Relaxed structures: Cu2CdSiTe4

In Cu2CdSiTe4, every Cu atom was replaced by Li or Au. Each began in the structure of Cu2CdSiTe4, and the atoms and the lattice relaxed within its symmetry.

Cu2CdSiTe4 (I-42m), relaxed in PBEsol (VASP):
{"group": "I-42m", "cell": {"a": 6.097, "c": 11.779}, "sites": [["Cd", "2a", 0, 0, 0], ["Cu", "4d", 0, 0.5, 0.25], ["Si", "2b", 0, 0, 0.5], ["Te", "8i", 0.2311, 0.2311, 0.6359]]}

Cu2CdSiTe4 (I-42m), relaxed in HSE12s (VASP):
{"group": "I-42m", "cell": {"a": 6.168, "c": 11.944}, "sites": [["Cd", "2a", 0, 0, 0], ["Cu", "4d", 0, 0.5, 0.25], ["Si", "2b", 0, 0, 0.5], ["Te", "8i", 0.2272, 0.2272, 0.6316]]}

Cu2CdSiTe4 (I-42m), relaxed in PBEsol+D3(BJ) (SIESTA):
{"group": "I-42m", "cell": {"a": 6.081, "c": 11.678}, "sites": [["Cd", "2a", 0, 0, 0], ["Cu", "4d", 0, 0.5, 0.25], ["Si", "2b", 0, 0, 0.5], ["Te", "8i", 0.232, 0.232, 0.6353]]}

Li2CdSiTe4 (I-42m), relaxed in HSE12s (VASP):
{"group": "I-42m", "cell": {"a": 6.204, "c": 12.612}, "sites": [["Cd", "2a", 0, 0, 0], ["Li", "4d", 0, 0.5, 0.25], ["Si", "2b", 0, 0, 0.5], ["Te", "8i", 0.225, 0.225, 0.6231]]}

Li2CdSiTe4 (I-42m), relaxed in PBEsol+D3(BJ) (SIESTA):
{"group": "I-42m", "cell": {"a": 6.116, "c": 12.192}, "sites": [["Cd", "2a", 0, 0, 0], ["Li", "4d", 0, 0.5, 0.25], ["Si", "2b", 0, 0, 0.5], ["Te", "8i", 0.2288, 0.2288, 0.6281]]}

Au2CdSiTe4 (I-42m), relaxed in PBEsol (VASP):
{"group": "I-42m", "cell": {"a": 6.284, "c": 12.233}, "sites": [["Au", "4d", 0, 0.5, 0.25], ["Cd", "2a", 0, 0, 0], ["Si", "2b", 0, 0, 0.5], ["Te", "8i", 0.2304, 0.2304, 0.6261]]}

Au2CdSiTe4 (I-42m), relaxed in HSE06 (VASP):
{"group": "I-42m", "cell": {"a": 6.312, "c": 12.357}, "sites": [["Au", "4d", 0, 0.5, 0.25], ["Cd", "2a", 0, 0, 0], ["Si", "2b", 0, 0, 0.5], ["Te", "8i", 0.2274, 0.2274, 0.624]]}

Au2CdSiTe4 (I-42m), relaxed in HSE12s (VASP):
{"group": "I-42m", "cell": {"a": 6.302, "c": 12.356}, "sites": [["Au", "4d", 0, 0.5, 0.25], ["Cd", "2a", 0, 0, 0], ["Si", "2b", 0, 0, 0.5], ["Te", "8i", 0.2269, 0.2269, 0.6237]]}

Au2CdSiTe4 (I-42m), relaxed in PBEsol+D3(BJ) (SIESTA):
{"group": "I-42m", "cell": {"a": 6.26, "c": 12.224}, "sites": [["Au", "4d", 0, 0.5, 0.25], ["Cd", "2a", 0, 0, 0], ["Si", "2b", 0, 0, 0.5], ["Te", "8i", 0.2316, 0.2316, 0.6243]]}
